Relaxed structures: Cu2HgGeS4

In Cu2HgGeS4, one Hg atom in 5 was replaced by Ti, V or Nb. All runs used one cell of 40 atoms, in which the atoms and the lattice relaxed.

Ti substituting for Hg in Cu2HgGeS4 (I-42m), 1 in 5, relaxed in r2SCAN:
{"group": "I-4", "cell": {"a": 12.262, "c": 10.519}, "sites": [["Cu", "2c", 0, 0.5, 0.25], ["Cu", "2d", 0, 0.5, 0.75], ["Cu", "8g", 0.0976, 0.1986, 0.2458], ["Cu", "8g", 0.0985, 0.1969, 0.7528], ["Ge", "2b", 0, 0, 0.5], ["Ge", "8g", 0.102, 0.7012, 0.9999], ["Hg", "8g", 0.0996, 0.6989, 0.5033], ["S", "8g", 0.0349, 0.3462, 0.1334], ["S", "8g", 0.0452, 0.8637, 0.3674], ["S", "8g", 0.0508, 0.85, 0.8745], ["S", "8g", 0.0661, 0.3535, 0.6389], ["S", "8g", 0.237, 0.7435, 0.1394], ["Ti", "2a", 0, 0, 0]]}

Ti substituting for Hg in Cu2HgGeS4 (I-42m), 1 in 5, relaxed in PBEsol:
{"group": "I-4", "cell": {"a": 12.158, "c": 10.477}, "sites": [["Cu", "2c", 0, 0.5, 0.25], ["Cu", "2d", 0, 0.5, 0.75], ["Cu", "8g", 0.0974, 0.1988, 0.2452], ["Cu", "8g", 0.0984, 0.1965, 0.753], ["Ge", "2b", 0, 0, 0.5], ["Ge", "8g", 0.1024, 0.7007, 0.9995], ["Hg", "8g", 0.1001, 0.6993, 0.5034], ["S", "8g", 0.0363, 0.3469, 0.1346], ["S", "8g", 0.0455, 0.8622, 0.3657], ["S", "8g", 0.0503, 0.8519, 0.8729], ["S", "8g", 0.0637, 0.3525, 0.641], ["S", "8g", 0.2384, 0.7438, 0.1417], ["Ti", "2a", 0, 0, 0]]}

Ti substituting for Hg in Cu2HgGeS4 (I-42m), 1 in 5, relaxed in r2SCAN+D3(BJ)-ATM:
{"group": "I-4", "cell": {"a": 12.216, "c": 10.467}, "sites": [["Cu", "2c", 0, 0.5, 0.25], ["Cu", "2d", 0, 0.5, 0.75], ["Cu", "8g", 0.0977, 0.1988, 0.2458], ["Cu", "8g", 0.0984, 0.1969, 0.7529], ["Ge", "2b", 0, 0, 0.5], ["Ge", "8g", 0.102, 0.7012, 0.9997], ["Hg", "8g", 0.0997, 0.699, 0.5033], ["S", "8g", 0.0349, 0.3463, 0.1334], ["S", "8g", 0.0452, 0.8635, 0.3672], ["S", "8g", 0.0509, 0.85, 0.8741], ["S", "8g", 0.066, 0.3534, 0.6391], ["S", "8g", 0.237, 0.7435, 0.1395], ["Ti", "2a", 0, 0, 0]]}

V substituting for Hg in Cu2HgGeS4 (I-42m), 1 in 5, spin-polarized, relaxed in r2SCAN:
{"group": "I-4", "cell": {"a": 12.284, "c": 10.447}, "sites": [["Cu", "2c", 0, 0.5, 0.25], ["Cu", "2d", 0, 0.5, 0.75], ["Cu", "8g", 0.0971, 0.1971, 0.7554], ["Cu", "8g", 0.0991, 0.1966, 0.2447], ["Ge", "2b", 0, 0, 0.5], ["Ge", "8g", 0.1019, 0.6996, 0.0011], ["Hg", "8g", 0.0992, 0.6998, 0.5015], ["S", "8g", 0.0349, 0.3456, 0.1343], ["S", "8g", 0.0452, 0.8647, 0.365], ["S", "8g", 0.0525, 0.8438, 0.8775], ["S", "8g", 0.0661, 0.3534, 0.6384], ["S", "8g", 0.2368, 0.7435, 0.1383], ["V", "2a", 0, 0, 0]]}

V substituting for Hg in Cu2HgGeS4 (I-42m), 1 in 5, spin-polarized, relaxed in PBEsol:
{"group": "I-4", "cell": {"a": 12.164, "c": 10.417}, "sites": [["Cu", "2c", 0, 0.5, 0.25], ["Cu", "2d", 0, 0.5, 0.75], ["Cu", "8g", 0.0968, 0.1965, 0.7559], ["Cu", "8g", 0.0989, 0.1963, 0.2438], ["Ge", "2b", 0, 0, 0.5], ["Ge", "8g", 0.1024, 0.6994, 0.0011], ["Hg", "8g", 0.0993, 0.6999, 0.5019], ["S", "8g", 0.0365, 0.3462, 0.1355], ["S", "8g", 0.0455, 0.8631, 0.3635], ["S", "8g", 0.0513, 0.8473, 0.8773], ["S", "8g", 0.0644, 0.3524, 0.6408], ["S", "8g", 0.2386, 0.7439, 0.1408], ["V", "2a", 0, 0, 0]]}

V substituting for Hg in Cu2HgGeS4 (I-42m), 1 in 5, spin-polarized, relaxed in r2SCAN+D3(BJ)-ATM:
{"group": "I-4", "cell": {"a": 12.24, "c": 10.395}, "sites": [["Cu", "2c", 0, 0.5, 0.25], ["Cu", "2d", 0, 0.5, 0.75], ["Cu", "8g", 0.097, 0.1972, 0.7554], ["Cu", "8g", 0.0991, 0.1966, 0.2445], ["Ge", "2b", 0, 0, 0.5], ["Ge", "8g", 0.102, 0.6995, 0.0011], ["Hg", "8g", 0.0993, 0.6999, 0.5014], ["S", "8g", 0.035, 0.3457, 0.1344], ["S", "8g", 0.0452, 0.8646, 0.3647], ["S", "8g", 0.0526, 0.8437, 0.8774], ["S", "8g", 0.0659, 0.3534, 0.6385], ["S", "8g", 0.2369, 0.7435, 0.1386], ["V", "2a", 0, 0, 0]]}

Nb substituting for Hg in Cu2HgGeS4 (I-42m), 1 in 5, spin-polarized, relaxed in r2SCAN:
{"group": "I-4", "cell": {"a": 12.274, "c": 10.533}, "sites": [["Cu", "2c", 0, 0.5, 0.25], ["Cu", "2d", 0, 0.5, 0.75], ["Cu", "8g", 0.0983, 0.1992, 0.2472], ["Cu", "8g", 0.0989, 0.1977, 0.7515], ["Ge", "2b", 0, 0, 0.5], ["Ge", "8g", 0.1014, 0.7006, 0.9991], ["Hg", "8g", 0.1006, 0.6989, 0.5028], ["Nb", "2a", 0, 0, 0], ["S", "8g", 0.0348, 0.346, 0.1337], ["S", "8g", 0.0452, 0.8636, 0.3676], ["S", "8g", 0.0515, 0.8472, 0.8703], ["S", "8g", 0.0654, 0.3537, 0.6382], ["S", "8g", 0.2359, 0.7437, 0.1384]]}

Nb substituting for Hg in Cu2HgGeS4 (I-42m), 1 in 5, spin-polarized, relaxed in PBEsol:
{"group": "I-4", "cell": {"a": 12.19, "c": 10.485}, "sites": [["Cu", "2c", 0, 0.5, 0.25], ["Cu", "2d", 0, 0.5, 0.75], ["Cu", "8g", 0.0966, 0.1988, 0.2452], ["Cu", "8g", 0.0996, 0.1975, 0.7513], ["Ge", "2b", 0, 0, 0.5], ["Ge", "8g", 0.1026, 0.6996, 0.9998], ["Hg", "8g", 0.1016, 0.6994, 0.5033], ["Nb", "2a", 0, 0, 0], ["S", "8g", 0.0365, 0.347, 0.1351], ["S", "8g", 0.0458, 0.862, 0.366], ["S", "8g", 0.0494, 0.8509, 0.8698], ["S", "8g", 0.0624, 0.3526, 0.6406], ["S", "8g", 0.2384, 0.7433, 0.1427]]}

Nb substituting for Hg in Cu2HgGeS4 (I-42m), 1 in 5, spin-polarized, relaxed in r2SCAN+D3(BJ)-ATM:
{"group": "I-4", "cell": {"a": 12.23, "c": 10.478}, "sites": [["Cu", "2c", 0, 0.5, 0.25], ["Cu", "2d", 0, 0.5, 0.75], ["Cu", "8g", 0.0983, 0.1992, 0.247], ["Cu", "8g", 0.0988, 0.1976, 0.7519], ["Ge", "2b", 0, 0, 0.5], ["Ge", "8g", 0.1015, 0.7005, 0.9989], ["Hg", "8g", 0.1006, 0.699, 0.5028], ["Nb", "2a", 0, 0, 0], ["S", "8g", 0.0348, 0.346, 0.1337], ["S", "8g", 0.0452, 0.8635, 0.3673], ["S", "8g", 0.0516, 0.8469, 0.8701], ["S", "8g", 0.0653, 0.3535, 0.6385], ["S", "8g", 0.236, 0.7437, 0.1386]]}
